Relaxed structures: V2Pd

One point defect at a time was put into V2Pd: Pd vacancy; V-on-Pd antisite; H interstitial. The perfect cell has 24 atoms. Its lattice was held, and the atoms relaxed.

A neutral Pd vacancy in V2Pd (Fd-3m), 24-atom cell, relaxed in r2SCAN:
{"group": "P-43m", "cell": {"a": 6.886}, "sites": [["Pd", "3c", 0, 0.5, 0.5], ["Pd", "4e", 0.2472, 0.2472, 0.2472], ["V", "4e", 0.3744, 0.3744, 0.6256], ["V", "12i", 0.1243, 0.1243, 0.6258]]}

A neutral Pd vacancy in V2Pd (Fd-3m), 24-atom cell, relaxed in PBEsol:
{"group": "P-43m", "cell": {"a": 6.839}, "sites": [["Pd", "3c", 0, 0.5, 0.5], ["Pd", "4e", 0.2476, 0.2476, 0.2476], ["V", "4e", 0.3743, 0.3743, 0.6257], ["V", "12i", 0.1245, 0.1245, 0.6263]]}

A neutral V-on-Pd antisite in V2Pd (Fd-3m), 24-atom cell, relaxed in r2SCAN:
{"group": "P-43m", "cell": {"a": 6.886}, "sites": [["Pd", "3c", 0, 0.5, 0.5], ["Pd", "4e", 0.2512, 0.2512, 0.2512], ["V", "1a", 0, 0, 0], ["V", "4e", 0.3759, 0.3759, 0.6241], ["V", "12i", 0.1253, 0.1253, 0.6289]]}

A neutral V-on-Pd antisite in V2Pd (Fd-3m), 24-atom cell, relaxed in PBEsol:
{"group": "P-43m", "cell": {"a": 6.839}, "sites": [["Pd", "3c", 0, 0.5, 0.5], ["Pd", "4e", 0.2508, 0.2508, 0.2508], ["V", "1a", 0, 0, 0], ["V", "4e", 0.3756, 0.3756, 0.6244], ["V", "12i", 0.1252, 0.1252, 0.6287]]}

A neutral H interstitial in V2Pd (Fd-3m), 24-atom cell, relaxed in r2SCAN:
25
Lattice="0 0 6.8864 6.8864 0 0 0 6.8864 0" pbc="T T T"
Pd 0.012 0.001 0.001
Pd 3.45 3.444 0.002
V 2.591 6.01 0.84
V 4.329 0.854 0.854
V 6.018 2.583 0.852
V 0.88 4.287 0.88
Pd 1.779 1.636 1.636
Pd 5.17 5.168 1.728
V 6.018 0.852 2.583
V 4.314 2.581 2.581
V 2.61 4.336 2.601
V 0.857 6.031 2.579
H 1.447 2.871 2.871
Pd 3.45 0.002 3.444
Pd 6.79 3.504 3.504
V 0.88 0.88 4.287
V 2.61 2.601 4.336
V 4.303 4.316 4.316
V 6.029 6.058 4.326
Pd 5.17 1.728 5.168
Pd 1.717 5.174 5.174
V 2.591 0.84 6.01
V 0.857 2.579 6.031
V 4.315 6.031 6.031
V 6.029 4.326 6.058

A neutral H interstitial in V2Pd (Fd-3m), 24-atom cell, relaxed in PBEsol:
25
Lattice="0 0 6.8394 6.8394 0 0 0 6.8394 0" pbc="T T T"
Pd 0.013 0.001 0.001
Pd 3.426 3.42 0.003
V 4.304 0.847 0.847
V 2.576 5.965 0.836
V 5.983 2.565 0.852
V 0.874 4.258 0.876
Pd 1.773 1.618 1.618
Pd 5.137 5.132 1.717
V 5.983 0.852 2.565
V 4.284 2.563 2.563
V 2.59 4.303 2.582
V 0.852 5.989 2.563
H 1.416 2.842 2.842
Pd 3.426 0.003 3.42
Pd 6.736 3.488 3.488
V 0.874 0.876 4.258
V 2.59 2.582 4.303
V 4.268 4.29 4.29
V 5.986 6.019 4.296
Pd 5.137 1.717 5.132
Pd 1.707 5.139 5.139
V 2.576 0.836 5.965
V 0.852 2.563 5.989
V 5.986 4.296 6.019
V 4.288 5.991 5.991
